Relaxed structures: BaAs2

In BaAs2, one As atom in 24 (site 4 of 6) was replaced by P, Sb or Pb. All runs used one cell of 36 atoms, in which the atoms and the lattice relaxed.

BaAs2 (Pc), relaxed in r2SCAN:
{"group": "Pc", "cell": {"a": 6.623, "b": 12.742, "c": 8.148, "beta": 127.87}, "sites": [["As", "2a", 0.0918, 0.3521, 0.2842], ["As", "2a", 0.151, 0.3445, 0.0055], ["As", "2a", 0.283, 0.1542, 0.7484], ["As", "2a", 0.4282, 0.109, 0.5389], ["As", "2a", 0.5688, 0.0752, 0.0913], ["As", "2a", 0.8942, 0.4809, 0.754], ["Ba", "2a", 0.0024, 0.0765, 0.9998], ["Ba", "2a", 0.4497, 0.4158, 0.8007], ["Ba", "2a", 0.7204, 0.2711, 0.4276]]}

BaAs2 (Pc), relaxed in PBEsol:
{"group": "Pc", "cell": {"a": 6.524, "b": 12.403, "c": 8.025, "beta": 127.94}, "sites": [["As", "2a", 0.1154, 0.3398, 0.2894], ["As", "2a", 0.1512, 0.3405, 0.9905], ["As", "2a", 0.2741, 0.1581, 0.7471], ["As", "2a", 0.42, 0.1093, 0.534], ["As", "2a", 0.5658, 0.0802, 0.0979], ["As", "2a", 0.9006, 0.4945, 0.7676], ["Ba", "2a", 0.4472, 0.4196, 0.7929], ["Ba", "2a", 0.7221, 0.277, 0.433], ["Ba", "2a", 0.9929, 0.0761, 0.998]]}

BaAs2 (Pc), relaxed in r2SCAN+rVV10:
{"group": "Pc", "cell": {"a": 6.58, "b": 12.602, "c": 8.101, "beta": 127.97}, "sites": [["As", "2a", 0.1016, 0.3465, 0.2859], ["As", "2a", 0.1469, 0.344, 0.9972], ["As", "2a", 0.2809, 0.155, 0.7472], ["As", "2a", 0.427, 0.1082, 0.5376], ["As", "2a", 0.5694, 0.0778, 0.0944], ["As", "2a", 0.8946, 0.4886, 0.7606], ["Ba", "2a", 0.4482, 0.4161, 0.7972], ["Ba", "2a", 0.7208, 0.2742, 0.4304], ["Ba", "2a", 0.9998, 0.0771, 0.9999]]}

BaAs2 (Pc), relaxed in HSE06:
{"group": "Pc", "cell": {"a": 6.624, "b": 12.749, "c": 8.102, "beta": 127.59}, "sites": [["As", "2a", 0.0811, 0.3577, 0.2821], ["As", "2a", 0.1595, 0.3442, 0.0162], ["As", "2a", 0.2839, 0.1544, 0.7519], ["As", "2a", 0.4235, 0.1111, 0.5373], ["As", "2a", 0.5683, 0.0714, 0.0898], ["As", "2a", 0.8956, 0.4713, 0.7459], ["Ba", "2a", 0.0037, 0.0756, 0.998], ["Ba", "2a", 0.4513, 0.4174, 0.8042], ["Ba", "2a", 0.7225, 0.2667, 0.4249]]}

P substituting for As (site 4 of 6) in BaAs2 (Pc), 1 in 24, relaxed in r2SCAN:
36
Lattice="4.9878 0.0028 -6.4297 8.2642 0.0016 6.4099 6.6218 -12.712 -0.0078" pbc="T T T"
Ba 6.459 -3.404 -5.933
As 5.811 -0.873 -3.797
As 13.197 -11.244 -3.524
As 8.143 -4.392 -3.263
Ba 9.114 -0.972 -3.232
Ba 10.617 -9.273 -2.781
Ba 5.135 -5.291 -1.939
Ba 11.773 -5.287 -1.948
As 7.446 -8.25 -1.835
As 14.092 -8.196 -1.828
As 8.595 -6.121 -1.638
As 5.971 -1.928 -1.613
As 16.554 -11.783 -0.602
As 9.937 -11.701 -0.526
As 10.622 -1.407 -0.261
As 3.968 -1.359 -0.248
As 5.631 -8.332 -0.074
As 12.273 -8.337 -0.084
Ba 6.592 -11.735 -0.015
Ba 13.228 -11.72 -0.016
Ba 8.111 -3.452 0.443
Ba 9.255 -7.526 1.25
Ba 15.89 -7.418 1.256
As 4.955 -4.477 1.388
As 11.591 -4.493 1.388
P 10.142 -10.82 1.613
As 16.747 -10.747 1.585
As 12.684 -6.654 1.594
As 6.095 -6.614 1.564
As 7.45 -0.951 2.604
As 14.745 -11.323 2.944
As 9.771 -4.372 3.131
Ba 10.745 -0.967 3.209
Ba 12.197 -9.321 3.638
As 10.2 -6.037 4.818
As 7.638 -1.962 4.804

P substituting for As (site 4 of 6) in BaAs2 (Pc), 1 in 24, relaxed in PBEsol:
36
Lattice="4.9154 0.0017 -6.3319 8.1253 0.001 6.2978 6.5178 -12.37 -0.0158" pbc="T T T"
Ba 6.388 -3.414 -5.895
As 5.776 -0.936 -3.791
As 13.013 -10.955 -3.451
Ba 9.026 -0.932 -3.178
As 7.953 -4.217 -3.113
Ba 10.473 -8.949 -2.776
As 7.184 -8.186 -1.855
As 13.719 -8.155 -1.853
Ba 5.038 -5.187 -1.867
Ba 11.562 -5.193 -1.88
As 8.49 -6.139 -1.717
As 5.933 -1.928 -1.581
As 16.343 -11.38 -0.657
As 9.83 -11.321 -0.561
As 10.471 -1.355 -0.236
As 3.936 -1.329 -0.215
Ba 6.539 -11.429 -0.007
Ba 13.072 -11.415 -0.015
As 5.472 -8.163 0.031
As 12.003 -8.162 0.022
Ba 8.003 -3.438 0.392
Ba 9.079 -7.281 1.269
Ba 15.621 -7.174 1.265
As 4.736 -4.201 1.319
As 11.254 -4.196 1.305
As 6.028 -6.258 1.444
As 12.531 -6.26 1.442
P 10.024 -10.475 1.591
As 16.528 -10.406 1.557
As 7.383 -1.001 2.513
As 14.533 -11.023 2.913
As 9.534 -4.204 3.183
Ba 10.624 -0.932 3.164
Ba 12.028 -8.969 3.523
As 10.08 -6.091 4.613
As 7.552 -1.96 4.735

P substituting for As (site 4 of 6) in BaAs2 (Pc), 1 in 24, relaxed in r2SCAN+rVV10:
36
Lattice="4.9611 0.0019 -6.3911 8.1954 0.0004 6.3523 6.5762 -12.568 -0.0174" pbc="T T T"
Ba 6.441 -3.427 -5.929
As 5.787 -0.918 -3.804
As 13.1 -11.141 -3.507
As 8.082 -4.33 -3.187
Ba 9.071 -0.962 -3.22
Ba 10.56 -9.125 -2.79
As 13.92 -8.196 -1.853
Ba 5.098 -5.229 -1.911
Ba 11.683 -5.234 -1.928
As 7.324 -8.231 -1.85
As 8.571 -6.162 -1.689
As 5.941 -1.921 -1.599
As 16.45 -11.599 -0.644
As 9.879 -11.535 -0.554
As 10.54 -1.37 -0.265
As 3.943 -1.337 -0.242
Ba 6.564 -11.599 -0.022
Ba 13.154 -11.584 -0.034
As 5.58 -8.248 -0.015
As 12.17 -8.249 -0.031
Ba 8.07 -3.458 0.41
Ba 15.773 -7.331 1.247
Ba 9.177 -7.437 1.25
As 11.432 -4.355 1.339
As 4.851 -4.352 1.354
As 6.086 -6.431 1.498
As 12.64 -6.448 1.504
P 10.068 -10.681 1.597
As 16.631 -10.613 1.563
As 7.405 -0.983 2.556
As 14.634 -11.21 2.911
As 9.682 -4.317 3.162
Ba 10.681 -0.961 3.174
Ba 12.127 -9.154 3.572
As 10.166 -6.103 4.706
As 7.577 -1.953 4.773

P substituting for As (site 4 of 6) in BaAs2 (Pc), 1 in 24, relaxed in HSE06:
36
Lattice="4.9633 0.007 -6.3894 8.3154 0.0028 6.4409 6.63 -12.744 0.0323" pbc="T T T"
Ba 6.376 -3.305 -5.836
As 5.784 -0.771 -3.736
As 13.236 -11.207 -3.437
As 8.143 -4.406 -3.311
Ba 9.09 -0.973 -3.173
Ba 10.577 -9.39 -2.689
Ba 5.142 -5.334 -1.925
Ba 11.794 -5.323 -1.906
As 7.552 -8.16 -1.76
As 14.203 -8.089 -1.718
As 5.98 -1.929 -1.615
As 8.536 -5.954 -1.505
As 16.56 -11.902 -0.493
As 9.932 -11.804 -0.457
As 10.677 -1.465 -0.195
As 3.993 -1.406 -0.223
As 5.65 -8.353 -0.146
As 12.309 -8.35 -0.114
Ba 6.571 -11.769 0.022
Ba 13.219 -11.75 0.063
Ba 8.078 -3.363 0.523
Ba 9.298 -7.51 1.279
Ba 15.934 -7.409 1.316
As 5.066 -4.599 1.444
As 11.712 -4.621 1.479
P 10.191 -10.854 1.638
As 16.796 -10.771 1.632
As 6.048 -6.811 1.668
As 12.656 -6.847 1.736
As 7.461 -0.864 2.65
As 14.815 -11.294 3.025
As 9.815 -4.39 3.08
Ba 10.756 -0.962 3.264
Ba 12.177 -9.446 3.736
As 7.695 -1.97 4.79
As 10.183 -5.87 4.943

Sb substituting for As (site 4 of 6) in BaAs2 (Pc), 1 in 24, relaxed in r2SCAN:
36
Lattice="4.9909 0.0048 -6.4615 8.2706 0.0112 6.4426 6.6157 -12.8328 -0.0119" pbc="T T T"
Ba 6.497 -3.503 -6.039
As 5.805 -1.074 -3.83
As 12.936 -11.551 -3.443
As 8.141 -4.398 -3.306
Ba 9.099 -1.012 -3.217
Ba 10.583 -9.371 -2.736
Ba 5.157 -5.321 -1.953
Ba 11.773 -5.326 -1.958
As 14.063 -8.301 -1.869
As 7.455 -8.239 -1.833
As 8.561 -6.079 -1.628
As 6.021 -2.016 -1.601
As 9.921 -11.966 -0.723
As 16.56 -11.831 -0.631
As 4.012 -1.445 -0.267
As 10.597 -1.354 -0.27
Ba 6.591 -11.875 -0.015
Ba 13.228 -11.875 -0.019
As 5.687 -8.402 -0.029
As 12.295 -8.371 -0.048
Ba 8.111 -3.429 0.491
Ba 15.924 -7.489 1.254
Ba 9.306 -7.317 1.289
As 4.955 -4.55 1.392
As 11.57 -4.496 1.367
As 12.762 -6.609 1.546
As 16.75 -10.855 1.594
Sb 10.046 -10.765 1.583
As 6.075 -6.7 1.63
As 7.444 -0.93 2.648
As 14.739 -11.413 2.942
As 9.811 -4.407 3.2
Ba 10.749 -0.99 3.182
Ba 12.334 -9.275 3.714
As 10.261 -6.2 4.769
As 7.61 -1.969 4.841

Sb substituting for As (site 4 of 6) in BaAs2 (Pc), 1 in 24, relaxed in PBEsol:
36
Lattice="4.9189 0.0099 -6.358 8.1425 0.0173 6.3326 6.5046 -12.4722 -0.0134" pbc="T T T"
As 5.77 -1.101 -3.804
As 12.758 -11.22 -3.359
Ba 9.014 -0.98 -3.152
As 7.925 -4.225 -3.144
Ba 10.448 -9.002 -2.756
As 13.716 -8.207 -1.892
Ba 5.051 -5.227 -1.863
Ba 11.586 -5.215 -1.877
As 7.214 -8.183 -1.839
As 8.482 -6.111 -1.712
As 5.961 -2.007 -1.559
As 9.812 -11.53 -0.773
As 16.347 -11.437 -0.667
As 3.957 -1.376 -0.236
As 10.471 -1.321 -0.238
Ba 6.533 -11.551 -0.007
Ba 13.062 -11.537 -0.011
As 12.037 -8.186 0.045
As 5.529 -8.203 0.075
Ba 8.006 -3.421 0.436
Ba 14.553 -3.446 0.364
Ba 15.653 -7.22 1.284
Ba 9.142 -7.069 1.306
As 4.72 -4.23 1.326
As 11.266 -4.215 1.311
As 12.581 -6.263 1.441
As 6.02 -6.281 1.481
As 16.538 -10.493 1.57
Sb 9.937 -10.423 1.576
As 7.38 -0.963 2.554
As 14.535 -11.085 2.919
Ba 10.635 -0.951 3.133
As 9.59 -4.23 3.24
Ba 12.146 -8.95 3.624
As 10.114 -6.18 4.614
As 7.546 -1.962 4.763

Sb substituting for As (site 4 of 6) in BaAs2 (Pc), 1 in 24, relaxed in r2SCAN+rVV10:
36
Lattice="4.966 0.0065 -6.4214 8.2063 0.0144 6.3849 6.5662 -12.6772 -0.0209" pbc="T T T"
Ba 6.471 -3.493 -6.016
As 5.781 -1.089 -3.825
As 12.851 -11.414 -3.427
As 8.067 -4.34 -3.231
Ba 9.059 -1.008 -3.206
Ba 10.535 -9.196 -2.762
As 13.906 -8.265 -1.892
Ba 5.115 -5.268 -1.918
Ba 11.694 -5.261 -1.936
As 7.349 -8.228 -1.845
As 8.547 -6.123 -1.679
As 5.98 -2.003 -1.586
As 9.86 -11.767 -0.758
As 16.453 -11.654 -0.667
As 3.975 -1.402 -0.264
As 10.527 -1.331 -0.274
Ba 6.558 -11.727 -0.025
Ba 13.148 -11.721 -0.037
As 5.635 -8.306 0.022
As 12.201 -8.281 -0.004
Ba 8.067 -3.44 0.454
Ba 15.802 -7.392 1.248
Ba 9.239 -7.222 1.289
As 11.43 -4.368 1.332
As 4.847 -4.402 1.358
As 12.701 -6.432 1.479
As 16.637 -10.707 1.568
Sb 9.983 -10.626 1.573
As 6.068 -6.492 1.551
As 7.4 -0.954 2.596
As 14.632 -11.283 2.909
Ba 10.688 -0.98 3.143
As 9.73 -4.342 3.222
Ba 12.251 -9.128 3.657
As 10.21 -6.218 4.684
As 7.56 -1.957 4.803

Sb substituting for As (site 4 of 6) in BaAs2 (Pc), 1 in 24, relaxed in HSE06:
36
Lattice="4.9612 0.0007 -6.4197 8.3161 0.0094 6.4741 6.6294 -12.8829 0.021" pbc="T T T"
Ba 6.432 -3.437 -5.969
As 5.776 -1.014 -3.788
As 12.956 -11.559 -3.358
As 8.156 -4.417 -3.347
Ba 9.062 -0.999 -3.16
Ba 10.51 -9.508 -2.62
Ba 5.162 -5.355 -1.956
Ba 11.786 -5.374 -1.914
As 7.534 -8.156 -1.757
As 14.183 -8.235 -1.755
As 6.042 -2.027 -1.608
As 8.503 -5.934 -1.51
As 9.928 -12.11 -0.646
As 16.575 -11.95 -0.537
As 4.057 -1.512 -0.235
As 10.63 -1.402 -0.214
As 5.695 -8.426 -0.086
As 12.311 -8.405 -0.089
Ba 6.584 -11.924 0.028
Ba 13.231 -11.929 0.054
Ba 8.079 -3.356 0.563
Ba 15.967 -7.49 1.314
Ba 9.322 -7.335 1.305
As 5.074 -4.694 1.446
As 11.694 -4.626 1.452
As 16.798 -10.9 1.641
Sb 10.072 -10.799 1.588
As 6.037 -6.911 1.749
As 12.718 -6.822 1.69
As 7.455 -0.862 2.692
As 14.808 -11.42 3.019
As 9.845 -4.423 3.145
Ba 10.752 -0.991 3.235
Ba 12.337 -9.392 3.805
As 7.659 -1.972 4.837
As 10.237 -6.045 4.893

Pb substituting for As (site 4 of 6) in BaAs2 (Pc), 1 in 24, spin-polarized, relaxed in r2SCAN:
36
Lattice="4.9937 0.0083 -6.4856 8.2467 0.0418 6.4452 6.5735 -12.8937 -0.0409" pbc="T T T"
As 5.784 -1.113 -3.873
As 12.932 -11.679 -3.461
As 8.108 -4.401 -3.376
Ba 9.074 -1.057 -3.25
Ba 10.578 -9.51 -2.764
Ba 5.126 -5.315 -1.988
Ba 11.733 -5.349 -1.986
As 14.03 -8.31 -1.907
As 7.498 -8.193 -1.814
As 8.492 -5.975 -1.596
As 5.993 -2.023 -1.631
As 9.875 -12.067 -0.804
As 16.497 -11.869 -0.698
As 3.995 -1.472 -0.276
As 10.566 -1.332 -0.298
Ba 6.55 -11.98 -0.06
Ba 13.185 -11.919 -0.094
As 5.7 -8.436 -0.055
As 12.251 -8.386 -0.08
Ba 14.726 -3.483 0.353
Ba 8.051 -3.358 0.518
Ba 15.891 -7.507 1.228
Ba 9.277 -7.225 1.275
As 4.951 -4.621 1.397
As 11.554 -4.502 1.352
As 16.702 -10.89 1.53
Pb 9.981 -10.686 1.527
As 12.73 -6.63 1.523
As 6.013 -6.803 1.683
As 7.403 -0.852 2.648
As 14.686 -11.403 2.892
As 9.79 -4.405 3.187
Ba 10.727 -0.976 3.17
Ba 12.311 -9.255 3.74
As 10.22 -6.212 4.756
As 7.558 -1.962 4.806

Pb substituting for As (site 4 of 6) in BaAs2 (Pc), 1 in 24, spin-polarized, relaxed in PBEsol (doubtful):
36
Lattice="4.9196 0.0238 -6.3831 8.1281 0.0303 6.3462 6.4724 -12.469 -0.0116" pbc="T T T"
As 5.785 -1.09 -3.821
As 12.768 -11.204 -3.385
As 7.867 -4.211 -3.152
Ba 9.041 -1.084 -3.138
Ba 10.438 -9.009 -2.785
As 13.668 -8.208 -1.967
Ba 4.997 -5.204 -1.875
Ba 11.581 -5.226 -1.857
As 7.202 -8.145 -1.823
As 8.462 -6.07 -1.705
As 5.888 -1.976 -1.563
As 9.744 -11.479 -0.897
As 16.329 -11.425 -0.7
As 3.914 -1.279 -0.22
As 10.481 -1.308 -0.237
Ba 13.063 -11.487 -0.079
Ba 6.525 -11.568 -0.026
As 5.543 -8.168 0.11
As 11.971 -8.207 0.08
Ba 14.501 -3.411 0.364
Ba 7.959 -3.388 0.456
Ba 15.628 -7.196 1.302
Ba 9.1 -7.009 1.32
As 4.649 -4.201 1.313
As 11.239 -4.219 1.322
As 12.549 -6.273 1.448
As 16.491 -10.49 1.549
As 5.985 -6.222 1.499
Pb 10.047 -10.456 1.585
As 7.367 -0.93 2.547
As 14.483 -11.051 2.9
Ba 10.642 -0.959 3.121
As 9.574 -4.238 3.264
Ba 12.128 -8.902 3.692
As 10.063 -6.196 4.641
As 7.523 -1.965 4.742

Pb substituting for As (site 4 of 6) in BaAs2 (Pc), 1 in 24, spin-polarized, relaxed in r2SCAN+rVV10:
36
Lattice="4.9687 0.0147 -6.4474 8.1802 0.043 6.388 6.5201 -12.7133 -0.0434" pbc="T T T"
As 5.762 -1.124 -3.852
As 12.837 -11.508 -3.446
As 8.024 -4.336 -3.272
Ba 9.039 -1.05 -3.226
Ba 10.534 -9.273 -2.805
Ba 11.665 -5.269 -1.96
As 13.86 -8.257 -1.942
Ba 5.085 -5.265 -1.943
As 7.357 -8.206 -1.844
As 8.506 -6.073 -1.676
As 5.93 -2.003 -1.594
As 9.804 -11.802 -0.856
As 16.387 -11.665 -0.725
As 3.936 -1.383 -0.263
As 10.501 -1.305 -0.294
Ba 6.518 -11.805 -0.06
Ba 13.1 -11.74 -0.106
As 5.642 -8.32 0.021
As 12.166 -8.289 -0.018
Ba 14.634 -3.46 0.332
Ba 8.018 -3.399 0.463
Ba 15.764 -7.387 1.228
Ba 9.217 -7.127 1.28
As 4.807 -4.419 1.349
As 11.394 -4.359 1.314
As 16.572 -10.72 1.516
Pb 9.93 -10.545 1.533
As 12.668 -6.426 1.45
As 6.027 -6.511 1.564
As 7.361 -0.906 2.591
As 14.561 -11.275 2.866
Ba 10.662 -0.963 3.132
As 9.71 -4.33 3.223
Ba 12.23 -9.095 3.687
As 10.171 -6.225 4.674
As 7.51 -1.953 4.778
